Relaxed structures: Mg2Ge

In Mg2Ge, one Ge atom in 16 was replaced by S, Se or Te. All runs used one cell of 48 atoms, in which the atoms and the lattice relaxed.

Mg2Ge (Fm-3m), relaxed in r2SCAN+D3(BJ) (our DFT code):
{"group": "Fm-3m", "cell": {"a": 6.325}, "sites": [["Ge", "4a", 0, 0, 0], ["Mg", "8c", 0.25, 0.25, 0.25]]}

S substituting for Ge in Mg2Ge (Fm-3m), 1 in 16, relaxed in r2SCAN (our DFT code):
{"group": "Im-3m", "cell": {"a": 12.718}, "sites": [["Ge", "6b", 0, 0, 0.5], ["Ge", "24h", 0, 0.2489, 0.2489], ["Mg", "16f", 0.1292, 0.1292, 0.1292], ["Mg", "48k", 0.1245, 0.375, 0.375], ["S", "2a", 0, 0, 0]]}

S substituting for Ge in Mg2Ge (Fm-3m), 1 in 16, relaxed in PBEsol (our DFT code):
{"group": "Im-3m", "cell": {"a": 12.716}, "sites": [["Ge", "6b", 0, 0, 0.5], ["Ge", "24h", 0, 0.249, 0.249], ["Mg", "16f", 0.1284, 0.1284, 0.1284], ["Mg", "48k", 0.1247, 0.3749, 0.3749], ["S", "2a", 0, 0, 0]]}

S substituting for Ge in Mg2Ge (Fm-3m), 1 in 16, relaxed in r2SCAN+D3(BJ) (our DFT code):
{"group": "Im-3m", "cell": {"a": 12.633}, "sites": [["Ge", "6b", 0, 0, 0.5], ["Ge", "24h", 0, 0.2489, 0.2489], ["Mg", "16f", 0.129, 0.129, 0.129], ["Mg", "48k", 0.1245, 0.3749, 0.3749], ["S", "2a", 0, 0, 0]]}

S substituting for Ge in Mg2Ge (Fm-3m), 1 in 16, relaxed in HSE06 (VASP):
{"group": "Im-3m", "cell": {"a": 12.716}, "sites": [["Ge", "6b", 0, 0, 0.5], ["Ge", "24h", 0, 0.2488, 0.2488], ["Mg", "16f", 0.128, 0.128, 0.128], ["Mg", "48k", 0.1247, 0.3749, 0.3749], ["S", "2a", 0, 0, 0]]}

Se substituting for Ge in Mg2Ge (Fm-3m), 1 in 16, relaxed in r2SCAN (our DFT code):
{"group": "Im-3m", "cell": {"a": 12.746}, "sites": [["Ge", "6b", 0, 0, 0.5], ["Ge", "24h", 0, 0.2494, 0.2494], ["Mg", "16f", 0.1315, 0.1315, 0.1315], ["Mg", "48k", 0.1241, 0.3751, 0.3751], ["Se", "2a", 0, 0, 0]]}

Se substituting for Ge in Mg2Ge (Fm-3m), 1 in 16, relaxed in PBEsol (our DFT code):
{"group": "Im-3m", "cell": {"a": 12.738}, "sites": [["Ge", "6b", 0, 0, 0.5], ["Ge", "24h", 0, 0.2494, 0.2494], ["Mg", "16f", 0.131, 0.131, 0.131], ["Mg", "48k", 0.1242, 0.3751, 0.3751], ["Se", "2a", 0, 0, 0]]}

Se substituting for Ge in Mg2Ge (Fm-3m), 1 in 16, relaxed in r2SCAN+D3(BJ) (our DFT code):
{"group": "Im-3m", "cell": {"a": 12.659}, "sites": [["Ge", "6b", 0, 0, 0.5], ["Ge", "24h", 0, 0.2494, 0.2494], ["Mg", "16f", 0.1313, 0.1313, 0.1313], ["Mg", "48k", 0.1241, 0.3751, 0.3751], ["Se", "2a", 0, 0, 0]]}

Se substituting for Ge in Mg2Ge (Fm-3m), 1 in 16, relaxed in HSE06 (VASP):
{"group": "Im-3m", "cell": {"a": 12.742}, "sites": [["Ge", "6b", 0, 0, 0.5], ["Ge", "24h", 0, 0.2493, 0.2493], ["Mg", "16f", 0.1305, 0.1305, 0.1305], ["Mg", "48k", 0.1242, 0.3751, 0.3751], ["Se", "2a", 0, 0, 0]]}

Te substituting for Ge in Mg2Ge (Fm-3m), 1 in 16, relaxed in r2SCAN (our DFT code):
{"group": "Im-3m", "cell": {"a": 12.795}, "sites": [["Ge", "6b", 0, 0, 0.5], ["Ge", "24h", 0, 0.2503, 0.2503], ["Mg", "16f", 0.1357, 0.1357, 0.1357], ["Mg", "48k", 0.1233, 0.3754, 0.3754], ["Te", "2a", 0, 0, 0]]}

Te substituting for Ge in Mg2Ge (Fm-3m), 1 in 16, relaxed in PBEsol (our DFT code):
{"group": "Im-3m", "cell": {"a": 12.787}, "sites": [["Ge", "6b", 0, 0, 0.5], ["Ge", "24h", 0, 0.2504, 0.2504], ["Mg", "16f", 0.1354, 0.1354, 0.1354], ["Mg", "48k", 0.1234, 0.3754, 0.3754], ["Te", "2a", 0, 0, 0]]}

Te substituting for Ge in Mg2Ge (Fm-3m), 1 in 16, relaxed in r2SCAN+D3(BJ) (our DFT code):
{"group": "Im-3m", "cell": {"a": 12.709}, "sites": [["Ge", "6b", 0, 0, 0.5], ["Ge", "24h", 0, 0.2504, 0.2504], ["Mg", "16f", 0.1355, 0.1355, 0.1355], ["Mg", "48k", 0.1233, 0.3754, 0.3754], ["Te", "2a", 0, 0, 0]]}

Te substituting for Ge in Mg2Ge (Fm-3m), 1 in 16, relaxed in HSE06 (VASP):
{"group": "Im-3m", "cell": {"a": 12.808}, "sites": [["Ge", "6b", 0, 0, 0.5], ["Ge", "24h", 0, 0.2502, 0.2502], ["Mg", "16f", 0.1348, 0.1348, 0.1348], ["Mg", "48k", 0.1232, 0.3755, 0.3755], ["Te", "2a", 0, 0, 0]]}
